BaSr3Hg4In4 (Pm)

BaSr3Hg4In4 was modelled from BaZnIn (C2/m) by replacing 75% of the Ba by Sr in an ordered pattern, then replacing Zn by Hg.

The geometry is from r2SCAN (500 eV cutoff) under symmetry constraints. Values from the hybrid HSE06, PBEsol and the machine-learned potential PET-OMat-S follow a separate relaxation.

Computing times, on virtual CPUs of a shared AMD EPYC server
Method | k-points | One run
r2SCAN | 6×4×4 | 2 min on 2 CPUs
PBEsol | 6×4×4 | 1.9 min on 1 CPU
r2SCAN+SOC | 6×4×4 | 2.6 min on 6 CPUs
HSE06 | 6×4×4 | 97 s on 8 CPUs
PET-OMat-S | n/a | under 1 s on 1 CPU
One run is the wall time to compute the 12-atom cell from scratch, at fixed geometry with those k-points, plus any analysis of its bands, orbitals and charges, which differs between methods.

HSE06 tends to make a metal's bands too wide and its moments too large, so a GGA is often nearer to measurement. The density of states is a broadened average over interpolated bands, and can be 20% or more from the value at the Fermi level itself.

The crystal is monoclinic (Pm). Its primitive cell in extended XYZ format, in Å:
12
Lattice="0 -5.0208 0 -6.1069 0 -6.2306 5.6401 0 -5.8627" pbc="T T T"
Hg -3.87 0 -4.435
Hg 2.106 -2.51 -4.253
Hg 3.312 0 -7.609
Hg -2.514 -2.51 -7.881
In -1.543 0 -6.771
In 4.315 -2.51 -6.516
In 1.115 0 -5.386
In -4.834 -2.51 -5.552
Sr -1.68 0 -10.327
Sr 1.238 0 -1.747
Sr 0.977 -2.51 -7.826
Ba -1.42 -2.51 -4.257

At 0 K, r2SCAN finds no imaginary vibration at the zone centre.

Property | r2SCAN | HSE06 | PBEsol | PET-OMat-S
Formation energy (eV/atom) | −0.590 | −0.544 | −0.549 | −0.482
Volume per atom (Å³) | 29.68 | 30.00 | 28.55 | 30.70
Bulk modulus (GPa) | n/a | n/a | 41 | 32
Density of states within 0.4 eV of E_F (states/eV per atom) | 0.45 | 0.41 | 0.49 | n/a
Shear modulus (GPa) | n/a | n/a | 23 | 14
Debye temperature from elasticity (K) | n/a | n/a | 183 | 146
Highest phonon at Γ (cm⁻¹) | 139 | n/a | 140 | 125

It has no band gap in r2SCAN. It has none in HSE06 either.